Relaxed structures: Sr3Zn2Sn4

The outermost plane of Sn on both faces of a (110) film of Sr3Zn2Sn4 was replaced by Si, Ge or Pb. The film has 18 atoms in its cell. They relaxed, at the in-plane lattice that an earlier step gave it.

A (110) film of Sr3Zn2Sn4, about 9 Å thick (on the ordered crystal's own axes), relaxed in PBEsol:
18
Lattice="9.0206 0.0089 0 -1.2249 6.2886 0 0 0 20.6197" pbc="T T F"
Sr 5.894 0.721 6.639
Sn -0.011 1.76 6.9
Zn 2.625 1.46 7.186
Sn 4.372 3.512 7.584
Sr 7.978 4.835 7.867
Sn 2.282 5.466 8.36
Sn 7.592 1.495 9.466
Zn 4.796 1.516 9.582
Sr 1.658 2.609 9.998
Sr 4.908 4.813 10.622
Zn 1.77 5.906 11.038
Sn -1.026 5.926 11.154
Sn 4.283 1.955 12.26
Sr 7.608 2.595 12.753
Sn 2.193 3.909 13.036
Zn 3.941 5.961 13.434
Sn 6.577 5.662 13.72
Sr 1.897 0.412 13.981

A (110) film of Sr3Zn2Sn4, about 9 Å thick (on the ordered crystal's own axes), with Si for the outermost Sn, relaxed in PBEsol:
18
Lattice="9.0206 0.0089 0 -1.2249 6.2886 0 0 0 20.3425" pbc="T T F"
Sr 5.931 0.838 6.526
Zn 2.286 1.508 7.013
Si -0.143 1.648 6.986
Sn 4.162 3.492 7.399
Sr 8.059 4.822 7.691
Sn 2.303 5.633 8.257
Sn 7.661 1.543 9.342
Zn 4.876 1.602 9.419
Sr 1.712 2.587 9.894
Sr 4.854 4.834 10.448
Zn 1.69 5.819 10.923
Sn -1.096 5.878 11
Sn 4.263 1.788 12.086
Sr 7.527 2.608 12.652
Sn 2.404 3.929 12.943
Zn 4.28 5.914 13.329
Si 6.708 5.774 13.357
Sr 1.86 0.295 13.816

A (110) film of Sr3Zn2Sn4, about 9 Å thick (on the ordered crystal's own axes), with Ge for the outermost Sn, relaxed in PBEsol:
18
Lattice="9.0206 0.0089 0 -1.2249 6.2886 0 0 0 20.3425" pbc="T T F"
Sr 5.925 0.82 6.528
Ge -0.134 1.657 6.921
Zn 2.349 1.503 7.01
Sn 4.203 3.5 7.408
Sr 8.05 4.819 7.691
Sn 2.301 5.605 8.252
Sn 7.65 1.536 9.344
Zn 4.865 1.587 9.424
Sr 1.703 2.591 9.884
Sr 4.862 4.831 10.459
Zn 1.701 5.835 10.919
Sn -1.084 5.885 10.999
Sn 4.265 1.816 12.091
Sr 7.536 2.611 12.652
Sn 2.362 3.921 12.935
Zn 4.217 5.919 13.333
Ge 6.699 5.765 13.422
Sr 1.865 0.313 13.815

A (110) film of Sr3Zn2Sn4, about 9 Å thick (on the ordered crystal's own axes), with Pb for the outermost Sn, relaxed in PBEsol:
18
Lattice="9.0206 0.0089 0 -1.2249 6.2886 0 0 0 20.3425" pbc="T T F"
Sr 5.901 0.663 6.501
Pb 0.041 1.814 6.67
Zn 2.721 1.433 7.09
Sn 4.439 3.498 7.456
Sr 7.963 4.848 7.778
Sn 2.274 5.396 8.203
Sn 7.57 1.481 9.304
Zn 4.772 1.488 9.46
Sr 1.636 2.605 9.866
Sr 4.929 4.816 10.477
Zn 1.794 5.933 10.883
Sn -1.005 5.941 11.039
Sn 4.292 2.025 12.14
Sr 7.623 2.582 12.565
Sn 2.126 3.923 12.886
Zn 3.844 5.989 13.253
Pb 6.525 5.607 13.672
Sr 1.889 0.47 13.841
